Relaxed structures: Cu

Biaxial strain was applied to pure Cu in the (001) plane. Positive strain is tensile. The atoms and the rest of the lattice relaxed, so that the only stress is the imposed one.

Cu (Fm-3m), -1.6% biaxial strain in the (001) plane, relaxed in PBE (VASP):
{"group": "I4/mmm", "cell": {"a": 2.528, "c": 3.715}, "sites": [["Cu", "2a", 0, 0, 0]]}

Cu (Fm-3m), -1.6% biaxial strain in the (001) plane, relaxed in RPBE (SIESTA):
{"group": "I4/mmm", "cell": {"a": 2.557, "c": 3.754}, "sites": [["Cu", "2a", 0, 0, 0]]}

Cu (Fm-3m), -0.8% biaxial strain in the (001) plane, relaxed in RPBE (SIESTA):
{"group": "I4/mmm", "cell": {"a": 2.578, "c": 3.72}, "sites": [["Cu", "2a", 0, 0, 0]]}

Cu (Fm-3m), +0.8% biaxial strain in the (001) plane, relaxed in PBEsol (our DFT code):
{"group": "I4/mmm", "cell": {"a": 2.539, "c": 3.518}, "sites": [["Cu", "2a", 0, 0, 0]]}

Cu (Fm-3m), +0.8% biaxial strain in the (001) plane, relaxed in PBE (VASP):
{"group": "I4/mmm", "cell": {"a": 2.589, "c": 3.585}, "sites": [["Cu", "2a", 0, 0, 0]]}

Cu (Fm-3m), +0.8% biaxial strain in the (001) plane, relaxed in r2SCAN (our DFT code):
{"group": "I4/mmm", "cell": {"a": 2.549, "c": 3.532}, "sites": [["Cu", "2a", 0, 0, 0]]}

Cu (Fm-3m), +0.8% biaxial strain in the (001) plane, relaxed in RPBE (SIESTA):
{"group": "I4/mmm", "cell": {"a": 2.619, "c": 3.631}, "sites": [["Cu", "2a", 0, 0, 0]]}

Cu (Fm-3m), +1.6% biaxial strain in the (001) plane, relaxed in PBEsol (our DFT code):
{"group": "I4/mmm", "cell": {"a": 2.56, "c": 3.476}, "sites": [["Cu", "2a", 0, 0, 0]]}

Cu (Fm-3m), +1.6% biaxial strain in the (001) plane, relaxed in r2SCAN (our DFT code):
{"group": "I4/mmm", "cell": {"a": 2.569, "c": 3.489}, "sites": [["Cu", "2a", 0, 0, 0]]}

Cu (Fm-3m), +1.6% biaxial strain in the (001) plane, relaxed in RPBE (SIESTA):
{"group": "I4/mmm", "cell": {"a": 2.64, "c": 3.59}, "sites": [["Cu", "2a", 0, 0, 0]]}

Cu (Fm-3m), +1.6% biaxial strain in the (001) plane, other dimensions held, relaxed in PBEsol (our DFT code):
{"group": "I4/mmm", "cell": {"a": 2.56, "c": 3.563}, "sites": [["Cu", "2a", 0, 0, 0]]}

Cu (Fm-3m), +1.6% biaxial strain in the (001) plane, other dimensions held, relaxed in r2SCAN (our DFT code):
{"group": "I4/mmm", "cell": {"a": 2.569, "c": 3.576}, "sites": [["Cu", "2a", 0, 0, 0]]}

Cu (Fm-3m), +1.6% biaxial strain in the (001) plane, other dimensions held, relaxed in RPBE (SIESTA):
{"group": "I4/mmm", "cell": {"a": 2.64, "c": 3.675}, "sites": [["Cu", "2a", 0, 0, 0]]}
